Relaxed structures: MnCoNi6

A uniaxial stress strained MnCoNi6 along [001]. Positive strain is tensile. Indices refer to the conventional cell of the ordered crystal (Pmm2). The atoms and the rest of the lattice relaxed, so that the only stress is the imposed one.

MnCoNi6 (Pmm2), spin-polarized, relaxed in PBE (VASP):
{"group": "Pmm2", "cell": {"a": 4.076, "b": 5.016, "c": 4.363}, "sites": [["Co", "1c", 0.5, 0, 0.1626], ["Mn", "1b", 0, 0.5, 0.8323], ["Ni", "1a", 0, 0, 0.836], ["Ni", "1d", 0.5, 0.5, 0.176], ["Ni", "2g", 0, 0.2459, 0.3326], ["Ni", "2h", 0.5, 0.2437, 0.6639]]}

MnCoNi6 (Pmm2), +1.5% uniaxial strain along [001], spin-polarized, relaxed in PBE (VASP):
{"group": "Pmm2", "cell": {"a": 4.064, "b": 4.989, "c": 4.428}, "sites": [["Co", "1c", 0.5, 0, 0.1606], ["Mn", "1b", 0, 0.5, 0.8345], ["Ni", "1a", 0, 0, 0.8384], ["Ni", "1d", 0.5, 0.5, 0.1744], ["Ni", "2g", 0, 0.2463, 0.3345], ["Ni", "2h", 0.5, 0.2438, 0.6615]]}

MnCoNi6 (Pmm2), +3% uniaxial strain along [001], spin-polarized, relaxed in PBE (VASP):
{"group": "Pmm2", "cell": {"a": 4.05, "b": 4.966, "c": 4.494}, "sites": [["Co", "1c", 0.5, 0, 0.1587], ["Mn", "1b", 0, 0.5, 0.8365], ["Ni", "1a", 0, 0, 0.8406], ["Ni", "1d", 0.5, 0.5, 0.1733], ["Ni", "2g", 0, 0.2466, 0.336], ["Ni", "2h", 0.5, 0.2438, 0.6594]]}

MnCoNi6 (Pmm2), +4.5% uniaxial strain along [001], spin-polarized, relaxed in PBE (VASP):
{"group": "Pmm2", "cell": {"a": 4.035, "b": 4.947, "c": 4.559}, "sites": [["Co", "1c", 0.5, 0, 0.1571], ["Mn", "1b", 0, 0.5, 0.8384], ["Ni", "1a", 0, 0, 0.8427], ["Ni", "1d", 0.5, 0.5, 0.1723], ["Ni", "2g", 0, 0.2469, 0.3374], ["Ni", "2h", 0.5, 0.2439, 0.6573]]}

MnCoNi6 (Pmm2), +4.5% uniaxial strain along [001], other dimensions held, spin-polarized, relaxed in PBE (VASP):
{"group": "Pmm2", "cell": {"a": 4.076, "b": 5.016, "c": 4.559}, "sites": [["Co", "1c", 0.5, 0, 0.1582], ["Mn", "1b", 0, 0.5, 0.8369], ["Ni", "1a", 0, 0, 0.8413], ["Ni", "1d", 0.5, 0.5, 0.1745], ["Ni", "2g", 0, 0.2463, 0.336], ["Ni", "2h", 0.5, 0.2432, 0.6586]]}
